Hf2N2BrI (Pmm2)

The starting structure is a calculated one from the Open Quantum Materials Database.

Structure relaxed by rev-vdW-DF2 in the program VASP. Relaxed separately: the hybrid HSE06+D3(BJ) (VASP), the machine-learned potential PET-OMAD-S+D3(BJ) and r2SCAN+D3(BJ) (VASP).

Computing times, on virtual CPUs of a shared Intel Xeon server
Method | k-points | One run
rev-vdW-DF2 (VASP) | 7×6×3 | 79 s on 1 CPU
r2SCAN+D3(BJ) (VASP) | 7×6×3 | 2.5 min on 1 CPU
B1WC (VASP) | 4×4×2 | 3.4 min on 6 CPUs
HSE06+D3(BJ) (VASP) | 5×4×2 | 4.5 min on 16 CPUs
PET-OMAD-S+D3(BJ) | n/a | under 1 s on 1 CPU
One run is the wall time to compute the 6-atom cell from scratch, at fixed geometry with those k-points, plus any analysis of its bands, orbitals and charges, which differs between methods. Semilocal runs correct the energies, forces and stresses of HSE06+D3(BJ) (VASP) for a coarse k-mesh, and a single run's time leaves them out.

Spin-orbit coupling is left out of the properties listed below, though the crystal holds I. The formation energy's elemental references include the Br2 molecule and the I2 molecule. HSE06+D3(BJ) (VASP): In tests on layered crystals, this functional made a layer's own lattice about 1% too small, and put the layers about 3% too close. The HSE06+D3(BJ) k-mesh is coarse, which can put its gap about 0.1 eV off.

data_Hf2N2BrI
_symmetry_space_group_name_H-M 'Pmm2'
_symmetry_Int_Tables_number 25
_cell_length_a 3.631
_cell_length_b 4.103
_cell_length_c 9.032
_cell_angle_alpha 90
_cell_angle_beta 90
_cell_angle_gamma 90
loop_
_atom_site_label
_atom_site_fract_x
_atom_site_fract_y
_atom_site_fract_z
N1 0 0.5 0.0629
N2 0.5 0 0.1263
Br1 0.5 0 0.7718
I1 0 0.5 0.442
Hf1 0 0 0.0011
Hf2 0.5 0.5 0.1882

Property | rev-vdW-DF2 | HSE06+D3(BJ) | PET-OMAD-S+D3(BJ) | r2SCAN+D3(BJ)
Band gap (eV) | 1.76 | 2.73 | n/a | 2.20
Formation energy (eV/atom) | −1.806 | −1.901 | −1.807 | −1.969
Volume per atom (Å³) | 22.43 | 21.39 | 20.90 | 22.28
Bulk modulus (GPa) | 42 | n/a | 51 | 45
Harmonic-mean electron mass (m_e) | 0.435 | n/a | n/a | 0.455
Shear modulus (GPa) | 29 | n/a | 34 | 32

In rev-vdW-DF2 the gap is direct; the valence edge is mainly I p; the conduction edge is mainly Hf d. MN12-L in the program VASP has no result, as it failed a test of convergence.

At 0 K, rev-vdW-DF2 finds no imaginary vibration at the zone centre.